Relaxed structures: BiAlO3

In BiAlO3, one Al atom in 8 was replaced by Ti, Cd or Hg. All runs used one cell of 40 atoms, in which the atoms and the lattice relaxed.

Ti substituting for Al in BiAlO3 (R3c), 1 in 8, spin-polarized, relaxed in PBEsol (VASP):
{"group": "R3", "cell": {"a": 10.802, "c": 13.257}, "sites": [["Al", "3a", 0, 0, 0.78], ["Al", "9b", 0.167, 0.3341, 0.1119], ["Al", "9b", 0.1671, 0.3341, 0.6118], ["Bi", "3a", 0, 0, 0.0101], ["Bi", "3a", 0, 0, 0.5054], ["Bi", "9b", 0.0053, 0.5041, 0.5071], ["Bi", "9b", 0.1682, 0.3397, 0.3417], ["O", "9b", 0.0621, 0.6722, 0.2076], ["O", "9b", 0.0626, 0.3915, 0.7047], ["O", "9b", 0.0643, 0.1793, 0.205], ["O", "9b", 0.0655, 0.8941, 0.706], ["O", "9b", 0.1104, 0.4404, 0.2048], ["O", "9b", 0.1111, 0.6738, 0.708], ["O", "9b", 0.1619, 0.0611, 0.8718], ["O", "9b", 0.1656, 0.1099, 0.3727], ["Ti", "3a", 0, 0, 0.2732]]}

Cd substituting for Al in BiAlO3 (R3c), 1 in 8, spin-polarized, relaxed in PBEsol (VASP):
{"group": "R3", "cell": {"a": 10.898, "c": 13.41}, "sites": [["Al", "3a", 0, 0, 0.7763], ["Al", "9b", 0.001, 0.5024, 0.2807], ["Al", "9b", 0.1669, 0.833, 0.1103], ["Bi", "3a", 0, 0, 0.0029], ["Bi", "3a", 0, 0, 0.4962], ["Bi", "9b", 0.011, 0.509, 0.5081], ["Bi", "9b", 0.1648, 0.3374, 0.3406], ["Cd", "3a", 0, 0, 0.2588], ["O", "9b", 0.0009, 0.2769, 0.0306], ["O", "9b", 0.0064, 0.2128, 0.5336], ["O", "9b", 0.0545, 0.2047, 0.2052], ["O", "9b", 0.0555, 0.6758, 0.2145], ["O", "9b", 0.0685, 0.8963, 0.7071], ["O", "9b", 0.1182, 0.6779, 0.7142], ["O", "9b", 0.1617, 0.0672, 0.8732], ["O", "9b", 0.1685, 0.1268, 0.3797]]}

Hg substituting for Al in BiAlO3 (R3c), 1 in 8, spin-polarized, relaxed in PBEsol (VASP):
{"group": "R3", "cell": {"a": 10.927, "c": 13.362}, "sites": [["Al", "3a", 0, 0, 0.2248], ["Al", "9b", 0.0018, 0.4999, 0.2234], ["Al", "9b", 0.1673, 0.8319, 0.0512], ["Bi", "3a", 0, 0, 0.5088], ["Bi", "3a", 0, 0, 0.997], ["Bi", "9b", 0.0032, 0.4958, 0.9895], ["Bi", "9b", 0.1655, 0.8161, 0.8204], ["Hg", "3a", 0, 0, 0.7606], ["O", "9b", 0.0101, 0.7232, 0.4494], ["O", "9b", 0.0126, 0.7861, 0.9485], ["O", "9b", 0.0392, 0.8698, 0.6222], ["O", "9b", 0.0614, 0.3888, 0.6409], ["O", "9b", 0.0744, 0.1619, 0.1264], ["O", "9b", 0.1298, 0.4531, 0.1375], ["O", "9b", 0.1728, 0.454, 0.459], ["O", "9b", 0.1732, 0.0994, 0.292]]}
